Computed properties of Dy2Si2O7 (C2/m)

This crystal was modelled from Gd2Si2O7 (C2/m) by replacing Gd by Dy.

Method
The geometry is from PBEsol (our DFT code, 420 eV cutoff) under symmetry constraints. Values from the hybrid HSE06 (our DFT code) and the machine-learned potential SevenNet-l3i5+D3(BJ) follow a separate relaxation.

Computing times, on virtual CPUs of a shared AMD EPYC server
Method | k-points | One run
PBEsol (our DFT code) | 5×5×5 | 1.9 min on 1 CPU
r2SCAN (VASP) | 5×5×5 | not given
MS1 (VASP) | 5×5×5 | not given
HSE06 (our DFT code) | 3×3×3 | 5.1 min on 2 CPUs
HSE12 (our DFT code) | 3×3×3 | 5.7 min on 2 CPUs
SevenNet-l3i5+D3(BJ) | n/a | under 1 s on 1 CPU
One run is the wall time to compute the 11-atom cell from scratch, at fixed geometry with those k-points, plus any analysis of its bands, orbitals and charges, which differs between methods. Semilocal runs correct the energies, forces and stresses of HSE06 (our DFT code) and HSE12 (our DFT code) for a coarse k-mesh, and a single run's time leaves them out.

PBEsol: Without U the 4f levels lie too near the Fermi level. HSE06: An open 4f shell can settle in one of several states, which need not be the lowest. The HSE06 k-mesh is coarse, which can put its gap about 0.05 eV off. Bulk Dy2Si2O7 was computed with parallel spins. At its relaxed geometry under PBEsol, the lower of two antiparallel starts ends within 15 meV per magnetic atom, so the true order is left open.

Structure
The crystal is monoclinic (C2/m). Its primitive cell in POSCAR format:
Dy2Si2O7
1.0
3.4403 -4.4836 -0.0033
3.4403 4.4836 -0.0033
-0.9551 0 4.645
O Si Dy
7 2 2
Direct
0 0 0.5
0.3812 0.3812 0.7157
0.6188 0.6188 0.2843
0.0865 0.3866 0.2222
0.9135 0.6134 0.7778
0.6134 0.9135 0.7778
0.3866 0.0865 0.2222
0.2188 0.2188 0.4128
0.7812 0.7812 0.5872
0.6941 0.3059 0
0.3059 0.6941 0

Properties
Property | PBEsol | HSE06 | SevenNet-l3i5+D3(BJ)
Band gap (eV) | 0.10 | 6.01 | n/a
Formation energy (eV/atom) | −3.219 | n/a | −3.308
Spin moment per atom (μB) | 0.91 | 0.91 | n/a
Volume per atom (Å³) | 13.02 | 13.16 | 13.13

The PBEsol gap is so narrow that the bands may be crossed or inverted.

Stability
At 0 K, SevenNet-l3i5+D3(BJ) finds no imaginary vibration in a supercell of 22 atoms.